Relaxed structures: KNbO3

One point defect at a time was put into KNbO3: O vacancy (next to 1 Nb); K vacancy. The perfect cell has 30 atoms. Its lattice was held, and the atoms relaxed.

A neutral O vacancy (next to 1 Nb) in KNbO3 (P4mm), 30-atom cell, spin-polarized, relaxed in r2SCAN (doubtful: the cells may differ in a second way, such as a distortion that only some of them made, so their differences needn't come from the stated change):
29
Lattice="-5.6221 -4.1073 0 5.6221 -4.1073 0 2.8111 0 8.4332" pbc="T T T"
Nb 0 -4.009 0
O 0 -2.105 0
K 2.821 -2.105 0.002
Nb 0 -0.199 0
O -1.375 -4.249 1.369
O 1.375 -4.248 1.37
O -4.247 -4.07 1.37
O 4.247 -4.068 1.369
O 2.864 -6.212 2.775
Nb -2.811 -4.156 2.819
Nb 2.811 -4.162 2.819
O 2.758 -2.105 2.79
K -0.003 -6.212 2.875
K 0.002 -2.105 2.884
O -1.406 -4.159 4.217
O 1.406 -4.191 4.217
O 4.217 -4.159 4.217
O 1.406 -0.019 4.217
K 2.809 -2.105 5.549
K 2.814 -6.212 5.559
Nb 0 -4.162 5.614
Nb 5.622 -4.156 5.614
O 0.053 -2.105 5.643
O -0.053 -6.212 5.658
O 1.436 -4.248 7.063
O 4.186 -4.249 7.064
O -1.436 -4.068 7.064
O 7.058 -4.07 7.063
K -0.01 -2.105 8.431

A neutral O vacancy (next to 1 Nb) in KNbO3 (P4mm), 30-atom cell, spin-polarized, relaxed in PBEsol (doubtful: the cells may differ in a second way, such as a distortion that only some of them made, so their differences needn't come from the stated change):
29
Lattice="-5.6136 -4.0667 0 5.6136 -4.0667 0 2.8068 0 8.4204" pbc="T T T"
Nb 0 -3.984 0
O 0 -2.084 0
K 2.809 -2.084 0.002
Nb 0 -0.185 0
O -1.374 -4.216 1.368
O 1.374 -4.211 1.369
O -4.239 -4.024 1.369
O 4.24 -4.019 1.368
O 2.865 -6.151 2.767
Nb -2.807 -4.114 2.814
Nb 2.807 -4.119 2.814
O 2.75 -2.085 2.786
K -0.002 -6.151 2.874
K 0.002 -2.084 2.878
O 1.403 -4.153 4.21
O -1.403 -4.118 4.21
O 4.21 -4.118 4.21
O 1.403 -0.015 4.21
K 2.809 -6.151 5.547
K 2.805 -2.084 5.543
Nb 0 -4.119 5.607
Nb 5.614 -4.114 5.607
O 0.057 -2.085 5.635
O -0.058 -6.151 5.654
O 1.432 -4.211 7.052
O 4.181 -4.216 7.052
O -1.433 -4.019 7.052
O 7.046 -4.024 7.052
K -0.002 -2.084 8.418

A neutral K vacancy in KNbO3 (P4mm), 30-atom cell, spin-polarized, relaxed in r2SCAN:
{"group": "C2", "cell": {"a": 11.244, "b": 8.215, "c": 8.889, "beta": 108.43}, "sites": [["K", "2a", 0, 0, 0], ["K", "4c", 0.1663, 0.5, 0.6676], ["K", "4c", 0.1669, 0.0002, 0.6657], ["Nb", "4c", 0.0808, 0.2431, 0.3273], ["Nb", "4c", 0.0839, 0.738, 0.3311], ["Nb", "4c", 0.2473, 0.7387, 0.9984], ["O", "2b", 0, 0.2637, 0.5], ["O", "2b", 0, 0.7621, 0.5], ["O", "4c", 0.0833, 0.0181, 0.3332], ["O", "4c", 0.0841, 0.7662, 0.8313], ["O", "4c", 0.0842, 0.515, 0.3361], ["O", "4c", 0.0844, 0.2599, 0.8317], ["O", "4c", 0.1682, 0.7658, 0.1686], ["O", "4c", 0.1687, 0.2603, 0.1682], ["O", "4c", 0.2482, 0.0165, 0.0003], ["O", "4c", 0.2492, 0.7629, 0.4991]]}

A neutral K vacancy in KNbO3 (P4mm), 30-atom cell, spin-polarized, relaxed in PBEsol:
{"group": "C2", "cell": {"a": 11.227, "b": 8.133, "c": 8.876, "beta": 108.43}, "sites": [["K", "2a", 0, 0.0008, 0], ["K", "4c", 0.1663, 0.5008, 0.6677], ["K", "4c", 0.1671, 0.001, 0.6659], ["Nb", "4c", 0.0815, 0.2451, 0.3288], ["Nb", "4c", 0.0835, 0.7406, 0.3312], ["Nb", "4c", 0.2483, 0.7408, 0.999], ["O", "2b", 0, 0.2626, 0.5], ["O", "2b", 0, 0.7623, 0.5], ["O", "4c", 0.0834, 0.0156, 0.3334], ["O", "4c", 0.0839, 0.7654, 0.8313], ["O", "4c", 0.0842, 0.5132, 0.3368], ["O", "4c", 0.0844, 0.26, 0.8321], ["O", "4c", 0.1681, 0.7651, 0.1684], ["O", "4c", 0.1686, 0.2603, 0.1682], ["O", "4c", 0.2479, 0.0145, 0.0002], ["O", "4c", 0.2495, 0.7625, 0.4994]]}
